LiInPCl (P-6m2)

This crystal was built from LiAlPCl (P3m1; itself made from ZnS by substitution) by replacing Al by In.

How was it computed?
VASP relaxed the cell in PBE, with PBE PAW potentials (Li_sv, P, Cl, In_d), a 520 eV cutoff, Gaussian smearing of 0.1 eV. That geometry also served for r2SCAN (VASP). A copy was also relaxed with the machine-learned potential PET-OMat-S and WC (GPAW).

Computing times, on virtual CPUs of a shared server
Method | k-points | One run
PBE (VASP) | 9×9×8 | not given
WC (GPAW) | 9×9×8 | 77 s on 2 CPUs
r2SCAN (VASP) | 9×9×8 | not given
PET-OMat-S | n/a | under 1 s on 1 CPU
One run is the wall time to compute the 4-atom cell from scratch, at fixed geometry with those k-points, plus any analysis of its bands, orbitals and charges, which differs between methods.

A machine-learned potential finds that this structure, once disturbed, distorts and gains at least 175 meV per atom. The density of states is a broadened average over interpolated bands, and can be 20% or more from the value at the Fermi level itself. The formation energy's elemental references include orthorhombic P. The Fermi velocity is from interpolated bands, which at times puts it 10 to 20% too low.

Where are the atoms?
Hexagonal, P-6m2 (No. 187), with a = 5.018 Å, c = 4.940 Å
Li 1d (1/3, 2/3, 1/2)
In 1e (2/3, 1/3, 0)
P 1f (2/3, 1/3, 1/2)
Cl 1c (1/3, 2/3, 0)

What does the calculation predict?
Property | PBE | PET-OMat-S | r2SCAN | WC
Formation energy (eV/atom) | −0.376 | −0.458 | n/a | −0.360
Volume per atom (Å³) | 26.93 | 26.92 | n/a | 25.34
Density of states at E_F (states/eV per atom) | 0.88 | n/a | 0.72 | 0.77
Highest phonon at Γ (cm⁻¹) | n/a | 396 | n/a | n/a
Mean Fermi velocity (10⁵ m/s) | 2.2 | n/a | 2.3 | 2.3

It has no band gap in PBE.

What is known of its stability?
At 0 K, local-orbital PBEsol in the program CP2K finds it unstable, with imaginary vibration at the zone centre (down to 185i cm⁻¹).